Relaxed structures: NiCu3

In NiCu3, every Ni atom was replaced by Al or Pt. Each began in the structure of NiCu3, and the atoms and the lattice relaxed within its symmetry.

NiCu3 (P-6m2), relaxed in PBE (Quantum ESPRESSO):
{"group": "P-6m2", "cell": {"a": 2.531, "c": 8.358}, "sites": [["Cu", "1b", 0, 0, 0.5], ["Cu", "2h", "1/3", "2/3", 0.2469], ["Ni", "1a", 0, 0, 0]]}

NiCu3 (P-6m2), relaxed in r2SCAN (our DFT code):
{"group": "P-6m2", "cell": {"a": 2.498, "c": 8.25}, "sites": [["Cu", "1b", 0, 0, 0.5], ["Cu", "2h", "1/3", "2/3", 0.2472], ["Ni", "1a", 0, 0, 0]]}

NiCu3 (P-6m2), relaxed in RPBE (SIESTA):
{"group": "P-6m2", "cell": {"a": 2.564, "c": 8.461}, "sites": [["Cu", "1b", 0, 0, 0.5], ["Cu", "2h", "1/3", "2/3", 0.2464], ["Ni", "1a", 0, 0, 0]]}

AlCu3 (P-6m2), relaxed in PBEsol (our DFT code):
{"group": "P-6m2", "cell": {"a": 2.646, "c": 8.066}, "sites": [["Al", "1a", 0, 0, 0], ["Cu", "1b", 0, 0, 0.5], ["Cu", "2h", "1/3", "2/3", 0.2518]]}

AlCu3 (P-6m2), relaxed in PBE (Quantum ESPRESSO):
{"group": "P-6m2", "cell": {"a": 2.679, "c": 8.185}, "sites": [["Al", "1a", 0, 0, 0], ["Cu", "1b", 0, 0, 0.5], ["Cu", "2h", "1/3", "2/3", 0.2505]]}

AlCu3 (P-6m2), relaxed in r2SCAN (our DFT code):
{"group": "P-6m2", "cell": {"a": 2.652, "c": 8.093}, "sites": [["Al", "1a", 0, 0, 0], ["Cu", "1b", 0, 0, 0.5], ["Cu", "2h", "1/3", "2/3", 0.2515]]}

AlCu3 (P-6m2), relaxed in RPBE (SIESTA):
{"group": "P-6m2", "cell": {"a": 2.702, "c": 8.361}, "sites": [["Al", "1a", 0, 0, 0], ["Cu", "1b", 0, 0, 0.5], ["Cu", "2h", "1/3", "2/3", 0.2514]]}

PtCu3 (P-6m2), relaxed in PBEsol (our DFT code):
{"group": "P-6m2", "cell": {"a": 2.632, "c": 8.369}, "sites": [["Cu", "1b", 0, 0, 0.5], ["Cu", "2h", "1/3", "2/3", 0.262], ["Pt", "1a", 0, 0, 0]]}

PtCu3 (P-6m2), relaxed in PBE (Quantum ESPRESSO):
{"group": "P-6m2", "cell": {"a": 2.666, "c": 8.509}, "sites": [["Cu", "1b", 0, 0, 0.5], ["Cu", "2h", "1/3", "2/3", 0.2615], ["Pt", "1a", 0, 0, 0]]}

PtCu3 (P-6m2), relaxed in r2SCAN (our DFT code):
{"group": "P-6m2", "cell": {"a": 2.645, "c": 8.402}, "sites": [["Cu", "1b", 0, 0, 0.5], ["Cu", "2h", "1/3", "2/3", 0.2624], ["Pt", "1a", 0, 0, 0]]}

PtCu3 (P-6m2), relaxed in RPBE (SIESTA):
{"group": "P-6m2", "cell": {"a": 2.689, "c": 8.655}, "sites": [["Cu", "1b", 0, 0, 0.5], ["Cu", "2h", "1/3", "2/3", 0.2603], ["Pt", "1a", 0, 0, 0]]}

AlCu3 (P-6m2), held on the lattice of NiCu3, relaxed in PBEsol (our DFT code):
{"group": "P-6m2", "cell": {"a": 2.49, "c": 8.221}, "sites": [["Al", "1a", 0, 0, 0], ["Cu", "1b", 0, 0, 0.5], ["Cu", "2h", "1/3", "2/3", 0.2522]]}

AlCu3 (P-6m2), held on the lattice of NiCu3, relaxed in PBE (Quantum ESPRESSO):
{"group": "P-6m2", "cell": {"a": 2.532, "c": 8.36}, "sites": [["Al", "1a", 0, 0, 0], ["Cu", "1b", 0, 0, 0.5], ["Cu", "2h", "1/3", "2/3", 0.2514]]}

AlCu3 (P-6m2), held on the lattice of NiCu3, relaxed in r2SCAN (our DFT code):
{"group": "P-6m2", "cell": {"a": 2.498, "c": 8.249}, "sites": [["Al", "1a", 0, 0, 0], ["Cu", "1b", 0, 0, 0.5], ["Cu", "2h", "1/3", "2/3", 0.2518]]}

AlCu3 (P-6m2), held on the lattice of NiCu3, relaxed in RPBE (SIESTA):
{"group": "P-6m2", "cell": {"a": 2.564, "c": 8.46}, "sites": [["Al", "1a", 0, 0, 0], ["Cu", "1b", 0, 0, 0.5], ["Cu", "2h", "1/3", "2/3", 0.2522]]}
